Computed properties of Fe5Pd (P-3m1)

This crystal was built from Co5Pd (P-3m1; itself made from Co by substitution) by replacing Co by Fe.

How was it computed?
PBEsol: plane-wave DFT, gave the structure
MACE-MPA-0: machine-learned potential, relaxed for itself
r2SCAN: meta-GGA DFT, at the PBEsol geometry

Computing times, on virtual CPUs of a shared Intel Xeon (Granite Rapids) server
Method | k-points | One run
PBEsol | 15×15×2 | 94 s on 6 CPUs
r2SCAN | 15×15×2 | 1.7 min on 12 CPUs
MACE-MPA-0 | n/a | under 1 s on 1 CPU
One run is the wall time to compute the 12-atom cell from scratch, at fixed geometry with those k-points, plus any analysis of its bands, orbitals and charges, which differs between methods.

The density of states is a broadened average over interpolated bands, and can be 20% or more from the value at the Fermi level itself. Bulk Fe5Pd was computed with parallel spins. At its relaxed geometry under PBEsol, the lower of two antiparallel starts ends about 40 meV per magnetic atom lower, so the moment, gap and stability given are not the ground state's.

Where are the atoms?
The crystal is trigonal (P-3m1). Its primitive cell in extended XYZ format, in Å:
12
Lattice="2.2177 0 -1.2804 -2.2177 0 -1.2804 0 25.6939 0" pbc="T T T"
Fe -0.739 24.646 -1.28
Fe 0.739 1.048 -1.28
Fe -0.739 3.145 -1.28
Fe 0.739 5.245 -1.28
Fe -0.739 7.346 -1.28
Fe 0.739 9.46 -1.28
Fe -0.739 16.234 -1.28
Fe 0.739 18.348 -1.28
Fe -0.739 20.449 -1.28
Fe 0.739 22.549 -1.28
Pd -0.739 11.626 -1.28
Pd 0.739 14.068 -1.28

What does the calculation predict?
Property | Method and value
Formation energy (eV/atom) | PBEsol gives 0.219, MACE-MPA-0 gives 0.151
Spin moment per atom (μB) | PBEsol gives 2.22, r2SCAN gives 2.38
Volume per atom (Å³) | PBEsol gives 12.16, MACE-MPA-0 gives 12.63
Density of states within 0.4 eV of E_F (states/eV per atom) | PBEsol gives 1.33, r2SCAN gives 0.92

It has no band gap in PBEsol, and the states at the Fermi level are mainly Fe d.

What is known of its stability?
At 0 K, MACE-MPA-0 finds it unstable, with imaginary vibration at the zone centre (down to 68i cm⁻¹). In PBEsol it is unstable against its elements.